Relaxed structures: Pd3In

In Pd3In, one In atom in 8 was replaced by Mg, Zn or Hg. All runs used one cell of 32 atoms, in which the atoms and the lattice relaxed.

Pd3In (Pmmn), relaxed in PBEsol:
{"group": "Pmmn", "origin": 2, "cell": {"a": 4.577, "b": 5.761, "c": 4.748}, "sites": [["In", "2b", 0.25, 0.75, 0.8215], ["Pd", "2a", 0.25, 0.25, 0.815], ["Pd", "4e", 0.25, 0.5015, 0.3212]]}

Pd3In (Pmmn), relaxed in r2SCAN+rVV10:
{"group": "Pmmn", "origin": 2, "cell": {"a": 4.589, "b": 5.781, "c": 4.754}, "sites": [["In", "2b", 0.25, 0.75, 0.8205], ["Pd", "2a", 0.25, 0.25, 0.816], ["Pd", "4e", 0.25, 0.5015, 0.3203]]}

Pd3In (Pmmn), relaxed in HSE06:
{"group": "Pmmn", "origin": 2, "cell": {"a": 4.612, "b": 5.85, "c": 4.754}, "sites": [["In", "2b", 0.25, 0.75, 0.8165], ["Pd", "2a", 0.25, 0.25, 0.8139], ["Pd", "4e", 0.25, 0.5017, 0.3163]]}

Pd3In (Pmmn), relaxed in HISS:
{"group": "Pmmn", "origin": 2, "cell": {"a": 4.604, "b": 5.852, "c": 4.736}, "sites": [["In", "2b", 0.25, 0.75, 0.8147], ["Pd", "2a", 0.25, 0.25, 0.8138], ["Pd", "4e", 0.25, 0.5016, 0.3145]]}

Mg substituting for In in Pd3In (Pmmn), 1 in 8, relaxed in r2SCAN:
{"group": "Imm2", "cell": {"a": 9.202, "b": 11.604, "c": 9.534}, "sites": [["In", "2a", 0, 0, 0.6608], ["In", "2b", 0, 0.5, 0.1605], ["In", "2b", 0, 0.5, 0.6601], ["In", "8e", 0.2496, 0.2491, 0.3393], ["Mg", "2a", 0, 0, 0.1612], ["Pd", "4c", 0.2487, 0, 0.341], ["Pd", "4c", 0.2492, 0, 0.8424], ["Pd", "4d", 0, 0.1232, 0.4101], ["Pd", "4d", 0, 0.1236, 0.9117], ["Pd", "4d", 0, 0.248, 0.158], ["Pd", "4d", 0, 0.2506, 0.6584], ["Pd", "4d", 0, 0.3754, 0.4096], ["Pd", "4d", 0, 0.3759, 0.9103], ["Pd", "8e", 0.2487, 0.1249, 0.0894], ["Pd", "8e", 0.2497, 0.374, 0.0899]]}

Mg substituting for In in Pd3In (Pmmn), 1 in 8, relaxed in PBEsol:
{"group": "Imm2", "cell": {"a": 9.138, "b": 11.497, "c": 9.487}, "sites": [["In", "2a", 0, 0, 0.6616], ["In", "2b", 0, 0.5, 0.1613], ["In", "2b", 0, 0.5, 0.661], ["In", "8e", 0.2496, 0.2492, 0.3385], ["Mg", "2a", 0, 0, 0.1618], ["Pd", "4c", 0.2487, 0, 0.3412], ["Pd", "4c", 0.2492, 0, 0.8426], ["Pd", "4d", 0, 0.1233, 0.4108], ["Pd", "4d", 0, 0.1238, 0.9124], ["Pd", "4d", 0, 0.2481, 0.1579], ["Pd", "4d", 0, 0.2505, 0.6581], ["Pd", "4d", 0, 0.3754, 0.4105], ["Pd", "4d", 0, 0.3758, 0.911], ["Pd", "8e", 0.2488, 0.1249, 0.0887], ["Pd", "8e", 0.2498, 0.3741, 0.0891]]}

Mg substituting for In in Pd3In (Pmmn), 1 in 8, relaxed in HSE06:
{"group": "Imm2", "cell": {"a": 9.207, "b": 11.683, "c": 9.495}, "sites": [["In", "2a", 0, 0, 0.6588], ["In", "2b", 0, 0.5, 0.1583], ["In", "2b", 0, 0.5, 0.6579], ["In", "8e", 0.2496, 0.2491, 0.3414], ["Mg", "2a", 0, 0, 0.1594], ["Pd", "4c", 0.2489, 0, 0.3423], ["Pd", "4c", 0.2493, 0, 0.8436], ["Pd", "4d", 0, 0.1232, 0.4083], ["Pd", "4d", 0, 0.1236, 0.9094], ["Pd", "4d", 0, 0.2481, 0.1568], ["Pd", "4d", 0, 0.2506, 0.6572], ["Pd", "4d", 0, 0.3755, 0.4074], ["Pd", "4d", 0, 0.376, 0.9083], ["Pd", "8e", 0.249, 0.125, 0.0913], ["Pd", "8e", 0.2497, 0.3739, 0.0921]]}

Mg substituting for In in Pd3In (Pmmn), 1 in 8, relaxed in HISS:
{"group": "Imm2", "cell": {"a": 9.195, "b": 11.679, "c": 9.469}, "sites": [["In", "2a", 0, 0, 0.658], ["In", "2b", 0, 0.5, 0.1575], ["In", "2b", 0, 0.5, 0.6571], ["In", "8e", 0.2496, 0.249, 0.3422], ["Mg", "2a", 0, 0, 0.1586], ["Pd", "4c", 0.2491, 0, 0.3425], ["Pd", "4c", 0.2494, 0, 0.8435], ["Pd", "4d", 0, 0.1234, 0.4077], ["Pd", "4d", 0, 0.1238, 0.9082], ["Pd", "4d", 0, 0.2484, 0.1567], ["Pd", "4d", 0, 0.2507, 0.6572], ["Pd", "4d", 0, 0.3755, 0.4065], ["Pd", "4d", 0, 0.376, 0.9074], ["Pd", "8e", 0.2492, 0.1251, 0.092], ["Pd", "8e", 0.2497, 0.374, 0.093]]}

Zn substituting for In in Pd3In (Pmmn), 1 in 8, relaxed in r2SCAN:
{"group": "Imm2", "cell": {"a": 9.19, "b": 11.609, "c": 9.492}, "sites": [["In", "2a", 0, 0, 0.6592], ["In", "2b", 0, 0.5, 0.1601], ["In", "2b", 0, 0.5, 0.6595], ["In", "8e", 0.2494, 0.2493, 0.8405], ["Pd", "4c", 0.2484, 0, 0.3408], ["Pd", "4c", 0.2498, 0.5, 0.3421], ["Pd", "4d", 0, 0.1216, 0.9144], ["Pd", "4d", 0, 0.1223, 0.4046], ["Pd", "4d", 0, 0.2489, 0.1575], ["Pd", "4d", 0, 0.2492, 0.6574], ["Pd", "4d", 0, 0.375, 0.4107], ["Pd", "4d", 0, 0.3758, 0.909], ["Pd", "8e", 0.246, 0.1236, 0.092], ["Pd", "8e", 0.2499, 0.1261, 0.5892], ["Zn", "2a", 0, 0, 0.1612]]}

Zn substituting for In in Pd3In (Pmmn), 1 in 8, relaxed in PBEsol:
{"group": "Imm2", "cell": {"a": 9.125, "b": 11.493, "c": 9.45}, "sites": [["In", "2a", 0, 0, 0.6603], ["In", "2b", 0, 0.5, 0.161], ["In", "2b", 0, 0.5, 0.6605], ["In", "8e", 0.2493, 0.2492, 0.8395], ["Pd", "4c", 0.2483, 0, 0.3407], ["Pd", "4c", 0.2499, 0.5, 0.3422], ["Pd", "4d", 0, 0.1217, 0.9153], ["Pd", "4d", 0, 0.1224, 0.4058], ["Pd", "4d", 0, 0.2486, 0.1576], ["Pd", "4d", 0, 0.2492, 0.6573], ["Pd", "4d", 0, 0.375, 0.4116], ["Pd", "4d", 0, 0.3758, 0.91], ["Pd", "8e", 0.2461, 0.1236, 0.0911], ["Pd", "8e", 0.2499, 0.126, 0.5883], ["Zn", "2a", 0, 0, 0.1622]]}

Zn substituting for In in Pd3In (Pmmn), 1 in 8, relaxed in HSE06:
{"group": "Imm2", "cell": {"a": 9.192, "b": 11.702, "c": 9.449}, "sites": [["In", "2a", 0, 0, 0.657], ["In", "2b", 0, 0.5, 0.1576], ["In", "2b", 0, 0.5, 0.6571], ["In", "8e", 0.2495, 0.2496, 0.8428], ["Pd", "4c", 0.2489, 0, 0.3428], ["Pd", "4c", 0.2499, 0.5, 0.3438], ["Pd", "4d", 0, 0.1219, 0.9114], ["Pd", "4d", 0, 0.1223, 0.403], ["Pd", "4d", 0, 0.2492, 0.1558], ["Pd", "4d", 0, 0.2494, 0.6559], ["Pd", "4d", 0, 0.3751, 0.4081], ["Pd", "4d", 0, 0.3759, 0.9067], ["Pd", "8e", 0.2465, 0.1239, 0.094], ["Pd", "8e", 0.2499, 0.1261, 0.5919], ["Zn", "2a", 0, 0, 0.1588]]}

Zn substituting for In in Pd3In (Pmmn), 1 in 8, relaxed in HISS:
{"group": "Imm2", "cell": {"a": 9.177, "b": 11.703, "c": 9.417}, "sites": [["In", "2a", 0, 0, 0.656], ["In", "2b", 0, 0.5, 0.1566], ["In", "2b", 0, 0.5, 0.6561], ["In", "8e", 0.2496, 0.2497, 0.8438], ["Pd", "4c", 0.2491, 0, 0.3432], ["Pd", "4c", 0.2498, 0.5, 0.344], ["Pd", "4d", 0, 0.122, 0.91], ["Pd", "4d", 0, 0.1224, 0.4022], ["Pd", "4d", 0, 0.2494, 0.1555], ["Pd", "4d", 0, 0.2495, 0.6557], ["Pd", "4d", 0, 0.3752, 0.407], ["Pd", "4d", 0, 0.3759, 0.9057], ["Pd", "8e", 0.2467, 0.124, 0.0949], ["Pd", "8e", 0.2499, 0.126, 0.5931], ["Zn", "2a", 0, 0, 0.1577]]}

Hg substituting for In in Pd3In (Pmmn), 1 in 8, relaxed in r2SCAN:
{"group": "Imm2", "cell": {"a": 9.233, "b": 11.632, "c": 9.542}, "sites": [["Hg", "2a", 0, 0, 0.1602], ["In", "2a", 0, 0, 0.6609], ["In", "2b", 0, 0.5, 0.1603], ["In", "2b", 0, 0.5, 0.6602], ["In", "8e", 0.2496, 0.2495, 0.3397], ["Pd", "4c", 0.2489, 0.5, 0.8417], ["Pd", "4c", 0.2498, 0, 0.8423], ["Pd", "4d", 0, 0.1243, 0.4117], ["Pd", "4d", 0, 0.1254, 0.9089], ["Pd", "4d", 0, 0.2498, 0.6579], ["Pd", "4d", 0, 0.2507, 0.1578], ["Pd", "4d", 0, 0.3758, 0.41], ["Pd", "4d", 0, 0.3759, 0.91], ["Pd", "8e", 0.2484, 0.3736, 0.5895], ["Pd", "8e", 0.25, 0.1255, 0.5902]]}

Hg substituting for In in Pd3In (Pmmn), 1 in 8, relaxed in PBEsol:
{"group": "Imm2", "cell": {"a": 9.165, "b": 11.513, "c": 9.496}, "sites": [["Hg", "2a", 0, 0, 0.1615], ["In", "2a", 0, 0, 0.6618], ["In", "2b", 0, 0.5, 0.1613], ["In", "2b", 0, 0.5, 0.6612], ["In", "8e", 0.2497, 0.2497, 0.3387], ["Pd", "4c", 0.2492, 0.5, 0.8415], ["Pd", "4c", 0.2499, 0, 0.8422], ["Pd", "4d", 0, 0.1242, 0.4123], ["Pd", "4d", 0, 0.1251, 0.9103], ["Pd", "4d", 0, 0.2497, 0.658], ["Pd", "4d", 0, 0.2504, 0.1578], ["Pd", "4d", 0, 0.3757, 0.411], ["Pd", "4d", 0, 0.3758, 0.911], ["Pd", "8e", 0.2487, 0.3739, 0.5887], ["Pd", "8e", 0.25, 0.3745, 0.0891]]}

Hg substituting for In in Pd3In (Pmmn), 1 in 8, relaxed in r2SCAN+rVV10:
{"group": "Imm2", "cell": {"a": 9.19, "b": 11.565, "c": 9.503}, "sites": [["Hg", "2a", 0, 0, 0.1604], ["In", "2a", 0, 0, 0.6611], ["In", "2b", 0, 0.5, 0.1605], ["In", "2b", 0, 0.5, 0.6604], ["In", "8e", 0.2496, 0.2496, 0.3395], ["Pd", "4c", 0.249, 0.5, 0.8415], ["Pd", "4c", 0.2498, 0, 0.8422], ["Pd", "4d", 0, 0.1243, 0.4118], ["Pd", "4d", 0, 0.1253, 0.9093], ["Pd", "4d", 0, 0.2498, 0.6581], ["Pd", "4d", 0, 0.2506, 0.1579], ["Pd", "4d", 0, 0.3757, 0.4102], ["Pd", "4d", 0, 0.3759, 0.9102], ["Pd", "8e", 0.2485, 0.3737, 0.5893], ["Pd", "8e", 0.25, 0.3745, 0.09]]}

Hg substituting for In in Pd3In (Pmmn), 1 in 8, relaxed in HSE06:
{"group": "Imm2", "cell": {"a": 9.234, "b": 11.715, "c": 9.5}, "sites": [["Hg", "2a", 0, 0, 0.1578], ["In", "2a", 0, 0, 0.6587], ["In", "2b", 0, 0.5, 0.158], ["In", "2b", 0, 0.5, 0.658], ["In", "8e", 0.2496, 0.2494, 0.342], ["Pd", "4c", 0.2492, 0.5, 0.843], ["Pd", "4c", 0.2497, 0, 0.8438], ["Pd", "4d", 0, 0.1242, 0.4098], ["Pd", "4d", 0, 0.1255, 0.9064], ["Pd", "4d", 0, 0.25, 0.6565], ["Pd", "4d", 0, 0.2504, 0.1565], ["Pd", "4d", 0, 0.3759, 0.4076], ["Pd", "4d", 0, 0.376, 0.9078], ["Pd", "8e", 0.2482, 0.3735, 0.5916], ["Pd", "8e", 0.25, 0.3744, 0.0926]]}

Hg substituting for In in Pd3In (Pmmn), 1 in 8, relaxed in HISS:
{"group": "Imm2", "cell": {"a": 9.22, "b": 11.717, "c": 9.467}, "sites": [["Hg", "2a", 0, 0, 0.1566], ["In", "2a", 0, 0, 0.6576], ["In", "2b", 0, 0.5, 0.1569], ["In", "2b", 0, 0.5, 0.6569], ["In", "8e", 0.2495, 0.2493, 0.3431], ["Pd", "4c", 0.2492, 0.5, 0.8433], ["Pd", "4c", 0.2497, 0, 0.8442], ["Pd", "4d", 0, 0.1243, 0.409], ["Pd", "4d", 0, 0.1256, 0.905], ["Pd", "4d", 0, 0.2501, 0.6562], ["Pd", "4d", 0, 0.2503, 0.1562], ["Pd", "4d", 0, 0.3759, 0.4064], ["Pd", "4d", 0, 0.376, 0.9067], ["Pd", "8e", 0.248, 0.3734, 0.5927], ["Pd", "8e", 0.25, 0.3745, 0.0939]]}
